Relaxed structures: Nb3Te

In Nb3Te, one Nb atom in 24 was replaced by Ga or Re. All runs used one cell of 32 atoms, in which the atoms and the lattice relaxed.

Nb3Te (Pm-3n), relaxed in r2SCAN+D3(BJ)-ATM:
{"group": "Pm-3n", "cell": {"a": 5.251}, "sites": [["Nb", "6c", 0, 0.5, 0.25], ["Te", "2a", 0, 0, 0]]}

Nb3Te (Pm-3n), relaxed in HSE03:
{"group": "Pm-3n", "cell": {"a": 5.242}, "sites": [["Nb", "6c", 0, 0.5, 0.25], ["Te", "2a", 0, 0, 0]]}

Ga substituting for Nb in Nb3Te (Pm-3n), 1 in 24, relaxed in r2SCAN:
{"group": "I-4m2", "cell": {"a": 10.576, "c": 10.496}, "sites": [["Ga", "2d", 0, 0.5, 0.75], ["Nb", "2a", 0, 0, 0], ["Nb", "2b", 0, 0, 0.5], ["Nb", "2c", 0, 0.5, 0.25], ["Nb", "4e", 0, 0, 0.2516], ["Nb", "4f", 0, 0.5, 0.5021], ["Nb", "16j", 0.1244, 0.2512, 0.1251], ["Nb", "16j", 0.1266, 0.2489, 0.626], ["Te", "8i", 0, 0.2462, 0.8754], ["Te", "8i", 0, 0.251, 0.3753]]}

Ga substituting for Nb in Nb3Te (Pm-3n), 1 in 24, relaxed in PBEsol:
{"group": "I-4m2", "cell": {"a": 10.482, "c": 10.422}, "sites": [["Ga", "2d", 0, 0.5, 0.75], ["Nb", "2a", 0, 0, 0], ["Nb", "2b", 0, 0, 0.5], ["Nb", "2c", 0, 0.5, 0.25], ["Nb", "4e", 0, 0, 0.2515], ["Nb", "4f", 0, 0.5, 0.5016], ["Nb", "16j", 0.1244, 0.2509, 0.1252], ["Nb", "16j", 0.1265, 0.2489, 0.6255], ["Te", "8i", 0, 0.2467, 0.8754], ["Te", "8i", 0, 0.251, 0.3753]]}

Ga substituting for Nb in Nb3Te (Pm-3n), 1 in 24, relaxed in r2SCAN+D3(BJ)-ATM:
{"group": "I-4m2", "cell": {"a": 10.537, "c": 10.46}, "sites": [["Ga", "2d", 0, 0.5, 0.75], ["Nb", "2a", 0, 0, 0], ["Nb", "2b", 0, 0, 0.5], ["Nb", "2c", 0, 0.5, 0.25], ["Nb", "4e", 0, 0, 0.2516], ["Nb", "4f", 0, 0.5, 0.5023], ["Nb", "16j", 0.1244, 0.2512, 0.125], ["Nb", "16j", 0.1266, 0.2491, 0.6261], ["Te", "8i", 0, 0.2465, 0.8753], ["Te", "8i", 0, 0.2509, 0.3753]]}

Ga substituting for Nb in Nb3Te (Pm-3n), 1 in 24, relaxed in HSE06:
{"group": "I-4m2", "cell": {"a": 10.517, "c": 10.426}, "sites": [["Ga", "2d", 0, 0.5, 0.75], ["Nb", "2a", 0, 0, 0], ["Nb", "2b", 0, 0, 0.5], ["Nb", "2c", 0, 0.5, 0.25], ["Nb", "4e", 0, 0, 0.2517], ["Nb", "4f", 0, 0.5, 0.5022], ["Nb", "16j", 0.1244, 0.2514, 0.1248], ["Nb", "16j", 0.1268, 0.2491, 0.6265], ["Te", "8i", 0, 0.2463, 0.8752], ["Te", "8i", 0, 0.2509, 0.3753]]}

Re substituting for Nb in Nb3Te (Pm-3n), 1 in 24, relaxed in r2SCAN:
{"group": "I-4m2", "cell": {"a": 10.517, "c": 10.513}, "sites": [["Nb", "2a", 0, 0, 0], ["Nb", "2b", 0, 0, 0.5], ["Nb", "2c", 0, 0.5, 0.25], ["Nb", "4e", 0, 0, 0.2502], ["Nb", "4f", 0, 0.5, 0.5032], ["Nb", "16j", 0.1245, 0.252, 0.6263], ["Nb", "16j", 0.1253, 0.2505, 0.1249], ["Re", "2d", 0, 0.5, 0.75], ["Te", "8i", 0, 0.2479, 0.8761], ["Te", "8i", 0, 0.2498, 0.375]]}

Re substituting for Nb in Nb3Te (Pm-3n), 1 in 24, relaxed in PBEsol:
{"group": "I-4m2", "cell": {"a": 10.432, "c": 10.43}, "sites": [["Nb", "2a", 0, 0, 0], ["Nb", "2b", 0, 0, 0.5], ["Nb", "2c", 0, 0.5, 0.25], ["Nb", "4e", 0, 0, 0.2502], ["Nb", "4f", 0, 0.5, 0.5026], ["Nb", "16j", 0.1246, 0.2521, 0.6262], ["Nb", "16j", 0.1253, 0.2505, 0.125], ["Re", "2d", 0, 0.5, 0.75], ["Te", "8i", 0, 0.248, 0.8761], ["Te", "8i", 0, 0.2498, 0.375]]}

Re substituting for Nb in Nb3Te (Pm-3n), 1 in 24, relaxed in r2SCAN+D3(BJ)-ATM:
{"group": "I-4m2", "cell": {"a": 10.481, "c": 10.479}, "sites": [["Nb", "2a", 0, 0, 0], ["Nb", "2b", 0, 0, 0.5], ["Nb", "2c", 0, 0.5, 0.25], ["Nb", "4e", 0, 0, 0.2502], ["Nb", "4f", 0, 0.5, 0.503], ["Nb", "16j", 0.1245, 0.252, 0.6263], ["Nb", "16j", 0.1253, 0.2505, 0.1249], ["Re", "2d", 0, 0.5, 0.75], ["Te", "8i", 0, 0.248, 0.876], ["Te", "8i", 0, 0.2498, 0.375]]}

Re substituting for Nb in Nb3Te (Pm-3n), 1 in 24, relaxed in HSE06:
{"group": "I-4m2", "cell": {"a": 10.453, "c": 10.452}, "sites": [["Nb", "2a", 0, 0, 0], ["Nb", "2b", 0, 0, 0.5], ["Nb", "2c", 0, 0.5, 0.25], ["Nb", "4e", 0, 0, 0.2502], ["Nb", "4f", 0, 0.5, 0.5031], ["Nb", "16j", 0.1245, 0.2519, 0.6262], ["Nb", "16j", 0.1253, 0.2504, 0.1249], ["Re", "2d", 0, 0.5, 0.75], ["Te", "8i", 0, 0.248, 0.876], ["Te", "8i", 0, 0.2499, 0.3749]]}

Re substituting for Nb in Nb3Te (Pm-3n), 1 in 24, relaxed in HSE03:
{"group": "I-4m2", "cell": {"a": 10.463, "c": 10.461}, "sites": [["Nb", "2a", 0, 0, 0], ["Nb", "2b", 0, 0, 0.5], ["Nb", "2c", 0, 0.5, 0.25], ["Nb", "4e", 0, 0, 0.2502], ["Nb", "4f", 0, 0.5, 0.5031], ["Nb", "16j", 0.1245, 0.2519, 0.6262], ["Nb", "16j", 0.1253, 0.2504, 0.1249], ["Re", "2d", 0, 0.5, 0.75], ["Te", "8i", 0, 0.248, 0.876], ["Te", "8i", 0, 0.2498, 0.375]]}
